Computed properties of ZrPtSiP (P4/nmm)

The starting structure is that of ZrCuSiAs (P4/nmm), with As replaced by P and Cu replaced by Pt.

PBEsol: plane-wave DFT (VASP), gave the structure
MACE-MPA-0: machine-learned potential, relaxed for itself

Computing times, on virtual CPUs of a shared server
Method | k-points | One run
PBEsol (VASP) | 10×10×4 | not given
r2SCAN (GPAW) | 10×10×4 | 3.3 min on 8 CPUs
MACE-MPA-0 | n/a | under 1 s on 1 CPU
One run is the wall time to compute the 8-atom cell from scratch, at fixed geometry with those k-points, plus any analysis of its bands, orbitals and charges, which differs between methods.

A machine-learned potential finds that this structure, once disturbed, distorts and gains at least 71 meV per atom. The density of states is a broadened average over interpolated bands, and can be 20% or more from the value at the Fermi level itself. The formation energy's elemental references include orthorhombic P.

Tetragonal, P4/nmm (No. 129, origin choice 1), with a = 3.704 Å, c = 9.287 Å
Si 2a (0, 0, 0)
P 2c (0, 1/2, 0.312)
Zr 2c (1/2, 0, 0.230)
Pt 2b (0, 0, 1/2)

At 0 K, MACE-MPA-0 finds it unstable, with imaginary vibration at the zone centre (down to 71i cm⁻¹).

Property | Method and value
Formation energy (eV/atom) | PBEsol gives −0.778, MACE-MPA-0 gives −0.726
Volume per atom (Å³) | PBEsol gives 15.93, MACE-MPA-0 gives 16.27
Density of states at E_F (states/eV per atom) | PBEsol gives 0.42

It has no band gap in PBEsol, and the states at the Fermi level are mainly Pt d and Zr d.